Relaxed structures: TiTaMoIr

In TiTaMoIr, every Ta atom was replaced by V, Zr or W. Each began in the structure of TiTaMoIr, and the atoms and the lattice relaxed within its symmetry.

TiTaMoIr (F-43m), relaxed in LDA (VASP):
{"group": "F-43m", "cell": {"a": 6.234}, "sites": [["Ir", "4d", 0.25, 0.25, 0.75], ["Mo", "4c", 0.25, 0.25, 0.25], ["Ta", "4b", 0, 0, 0.5], ["Ti", "4a", 0, 0, 0]]}

TiTaMoIr (F-43m), relaxed in rMS-RPBEl (VASP):
{"group": "F-43m", "cell": {"a": 6.3}, "sites": [["Ir", "4d", 0.25, 0.25, 0.75], ["Mo", "4c", 0.25, 0.25, 0.25], ["Ta", "4b", 0, 0, 0.5], ["Ti", "4a", 0, 0, 0]]}

TiTaMoIr (F-43m), relaxed in TPSS (VASP):
{"group": "F-43m", "cell": {"a": 6.306}, "sites": [["Ir", "4d", 0.25, 0.25, 0.75], ["Mo", "4c", 0.25, 0.25, 0.25], ["Ta", "4b", 0, 0, 0.5], ["Ti", "4a", 0, 0, 0]]}

TiVMoIr (F-43m), relaxed in PBEsol (our DFT code):
{"group": "F-43m", "cell": {"a": 6.095}, "sites": [["Ir", "4d", 0.25, 0.25, 0.75], ["Mo", "4c", 0.25, 0.25, 0.25], ["Ti", "4a", 0, 0, 0], ["V", "4b", 0, 0, 0.5]]}

TiVMoIr (F-43m), relaxed in LDA (VASP):
{"group": "F-43m", "cell": {"a": 6.059}, "sites": [["Ir", "4d", 0.25, 0.25, 0.75], ["Mo", "4c", 0.25, 0.25, 0.25], ["Ti", "4a", 0, 0, 0], ["V", "4b", 0, 0, 0.5]]}

TiVMoIr (F-43m), relaxed in rMS-RPBEl (VASP):
{"group": "F-43m", "cell": {"a": 6.137}, "sites": [["Ir", "4d", 0.25, 0.25, 0.75], ["Mo", "4c", 0.25, 0.25, 0.25], ["Ti", "4a", 0, 0, 0], ["V", "4b", 0, 0, 0.5]]}

TiVMoIr (F-43m), relaxed in TPSS (VASP):
{"group": "F-43m", "cell": {"a": 6.132}, "sites": [["Ir", "4d", 0.25, 0.25, 0.75], ["Mo", "4c", 0.25, 0.25, 0.25], ["Ti", "4a", 0, 0, 0], ["V", "4b", 0, 0, 0.5]]}

TiZrMoIr (F-43m), relaxed in LDA (VASP):
{"group": "F-43m", "cell": {"a": 6.322}, "sites": [["Ir", "4d", 0.25, 0.25, 0.75], ["Mo", "4c", 0.25, 0.25, 0.25], ["Ti", "4a", 0, 0, 0], ["Zr", "4b", 0, 0, 0.5]]}

TiZrMoIr (F-43m), relaxed in rMS-RPBEl (VASP):
{"group": "F-43m", "cell": {"a": 6.411}, "sites": [["Ir", "4d", 0.25, 0.25, 0.75], ["Mo", "4c", 0.25, 0.25, 0.25], ["Ti", "4a", 0, 0, 0], ["Zr", "4b", 0, 0, 0.5]]}

TiZrMoIr (F-43m), relaxed in TPSS (VASP):
{"group": "F-43m", "cell": {"a": 6.404}, "sites": [["Ir", "4d", 0.25, 0.25, 0.75], ["Mo", "4c", 0.25, 0.25, 0.25], ["Ti", "4a", 0, 0, 0], ["Zr", "4b", 0, 0, 0.5]]}

TiWMoIr (F-43m), relaxed in PBEsol (our DFT code):
{"group": "F-43m", "cell": {"a": 6.211}, "sites": [["Ir", "4d", 0.25, 0.25, 0.75], ["Mo", "4c", 0.25, 0.25, 0.25], ["Ti", "4a", 0, 0, 0], ["W", "4b", 0, 0, 0.5]]}

TiWMoIr (F-43m), relaxed in LDA (VASP):
{"group": "F-43m", "cell": {"a": 6.176}, "sites": [["Ir", "4d", 0.25, 0.25, 0.75], ["Mo", "4c", 0.25, 0.25, 0.25], ["Ti", "4a", 0, 0, 0], ["W", "4b", 0, 0, 0.5]]}

TiWMoIr (F-43m), relaxed in rMS-RPBEl (VASP):
{"group": "F-43m", "cell": {"a": 6.241}, "sites": [["Ir", "4d", 0.25, 0.25, 0.75], ["Mo", "4c", 0.25, 0.25, 0.25], ["Ti", "4a", 0, 0, 0], ["W", "4b", 0, 0, 0.5]]}

TiWMoIr (F-43m), relaxed in TPSS (VASP):
{"group": "F-43m", "cell": {"a": 6.239}, "sites": [["Ir", "4d", 0.25, 0.25, 0.75], ["Mo", "4c", 0.25, 0.25, 0.25], ["Ti", "4a", 0, 0, 0], ["W", "4b", 0, 0, 0.5]]}

TiZrMoIr (F-43m), held on the lattice of TiTaMoIr, relaxed in r2SCAN (our DFT code):
{"group": "F-43m", "cell": {"a": 6.306}, "sites": [["Ir", "4d", 0.25, 0.25, 0.75], ["Mo", "4c", 0.25, 0.25, 0.25], ["Ti", "4a", 0, 0, 0], ["Zr", "4b", 0, 0, 0.5]]}

TiZrMoIr (F-43m), held on the lattice of TiTaMoIr, relaxed in PBEsol (our DFT code):
{"group": "F-43m", "cell": {"a": 6.268}, "sites": [["Ir", "4d", 0.25, 0.25, 0.75], ["Mo", "4c", 0.25, 0.25, 0.25], ["Ti", "4a", 0, 0, 0], ["Zr", "4b", 0, 0, 0.5]]}

TiZrMoIr (F-43m), held on the lattice of TiTaMoIr, relaxed in LDA (VASP):
{"group": "F-43m", "cell": {"a": 6.234}, "sites": [["Ir", "4d", 0.25, 0.25, 0.75], ["Mo", "4c", 0.25, 0.25, 0.25], ["Ti", "4a", 0, 0, 0], ["Zr", "4b", 0, 0, 0.5]]}

TiZrMoIr (F-43m), held on the lattice of TiTaMoIr, relaxed in rMS-RPBEl (VASP):
{"group": "F-43m", "cell": {"a": 6.3}, "sites": [["Ir", "4d", 0.25, 0.25, 0.75], ["Mo", "4c", 0.25, 0.25, 0.25], ["Ti", "4a", 0, 0, 0], ["Zr", "4b", 0, 0, 0.5]]}

TiZrMoIr (F-43m), held on the lattice of TiTaMoIr, relaxed in TPSS (VASP):
{"group": "F-43m", "cell": {"a": 6.306}, "sites": [["Ir", "4d", 0.25, 0.25, 0.75], ["Mo", "4c", 0.25, 0.25, 0.25], ["Ti", "4a", 0, 0, 0], ["Zr", "4b", 0, 0, 0.5]]}
